Computed properties of Hf2Si6C5Ge3 (P3m1)

This crystal was built from Sn2Si6C5Ge3 (P3m1; itself made from SiC by substitution) by replacing Sn by Hf.

How was it computed?
rev-vdW-DF2: plane-wave DFT (VASP), gave the structure

Computing times, on virtual CPUs of a shared server
Method | k-points | One run
rev-vdW-DF2 (VASP) | 12×12×1 | 5.1 min on 8 CPUs
One run is the wall time to compute the 16-atom cell from scratch, at fixed geometry with those k-points, plus any analysis of its bands, orbitals and charges, which differs between methods.

A machine-learned potential finds that this structure, once disturbed, distorts and gains at least 24 meV per atom. The density of states is a broadened average over interpolated bands, and can be 20% or more from the value at the Fermi level itself. The formation energy's elemental references include diamond-cubic C.

Where are the atoms?
The crystal is trigonal (P3m1). Its primitive cell in extended XYZ format, in Å:
16
Lattice="2.8203 0 -1.6283 -2.8203 0 -1.6283 0 25.3322 0" pbc="T T T"
C 0.94 2.854 -1.628
C -0.94 5.355 -1.628
C -0.94 0.356 -1.628
C 0 23.178 0
C -0.94 12.348 -1.628
Si 0.94 4.77 -1.628
Si -0.94 7.264 -1.628
Si -0.94 2.266 -1.628
Si 0 25.105 0
Si 0.94 18.886 -1.628
Si -0.94 22.607 -1.628
Ge 0 8.743 0
Ge 0.94 16.523 -1.628
Ge -0.94 20.212 -1.628
Hf 0 11.485 0
Hf -0.94 14.424 -1.628

What does the calculation predict?
Formation energy (eV/atom): rev-vdW-DF2 gives 0.053
Volume per atom (Å³): rev-vdW-DF2 gives 14.54
Density of states within 0.4 eV of E_F (states/eV per atom): rev-vdW-DF2 gives 0.24

It has no band gap in rev-vdW-DF2. The tight-binding model GFN1-xTB has no result, as it failed a test of convergence.

What is known of its stability?
In rev-vdW-DF2 it is unstable against its elements.